Tetragonal Cu2ScGaSe4 from first principles

This crystal was built from Cu2InGaSe4 (I-42m) by replacing In by Sc.

Method
The geometry is from r2SCAN (our DFT code, 500 eV cutoff) under symmetry constraints. Values from the hybrid HSE06 (our DFT code), PBEsol (our DFT code) and the machine-learned potential MACE-MPA-0+D3(BJ) follow a separate relaxation.

Computing times, on virtual CPUs of a shared AMD EPYC server
Method | k-points | One run
r2SCAN (our DFT code) | 7×7×7 | 1.8 min on 1 CPU
PBEsol (our DFT code) | 7×7×7 | 49 s on 1 CPU
MS2 (GPAW) | 7×7×7 | not given
HSE06 (our DFT code) | 3×3×3 | 75 s on 1 CPU
HSEsol (VASP) | 3×3×3 | not given
MACE-MPA-0+D3(BJ) | n/a | under 1 s on 1 CPU
One run is the wall time to compute the 8-atom cell from scratch, at fixed geometry with those k-points, plus any analysis of its bands, orbitals and charges, which differs between methods. Semilocal runs correct the energies, forces and stresses of HSE06 (our DFT code) and HSEsol (VASP) for a coarse k-mesh, and a single run's time leaves them out.

The HSE06 k-mesh is coarse, which can put its gap about 0.1 eV off.

Structure
The crystal is tetragonal (I-42m). Its primitive cell in extended XYZ format, in Å:
8
Lattice="-2.8817 2.8817 5.5295 2.8817 -2.8817 5.5295 2.8817 2.8817 -5.5295" pbc="T T T"
Cu 2.882 0 2.765
Cu 0 2.882 2.765
Ga 0 0 5.53
Se 1.369 -1.369 4.07
Se 1.513 1.513 1.459
Se -1.369 1.369 4.07
Se 1.369 1.369 6.989
Sc 0 0 0

Sc has 4 Se at 2.59 Å; Ga has 4 Se at 2.42 Å; Cu has 4 Se at 2.42 Å.

Properties
Property | Method and value
Band gap (eV) | r2SCAN gives 1.01, HSE06 gives 1.89, PBEsol gives 0.80
Formation energy (eV/atom) | r2SCAN gives −0.851, HSE06 gives −0.901, PBEsol gives −0.687, MACE-MPA-0+D3(BJ) gives −0.685
Volume per atom (Å³) | r2SCAN gives 22.96, HSE06 gives 23.35, PBEsol gives 22.45, MACE-MPA-0+D3(BJ) gives 22.66
Bulk modulus (GPa) | PBEsol gives 69
Harmonic-mean electron mass (m_e) | r2SCAN gives 0.778, HSE06 gives 0.716, PBEsol gives 0.740
Harmonic-mean hole mass (m_e) | r2SCAN gives 0.91, HSE06 gives 0.76, PBEsol gives 0.74

In r2SCAN the gap is indirect; the valence edge is mainly Cu d and Se p; the conduction edge is mainly Sc d.

Stability
At 0 K, r2SCAN finds no imaginary vibration at the zone centre, though MACE-MPA-0+D3(BJ) finds almost no stiffness against one strain.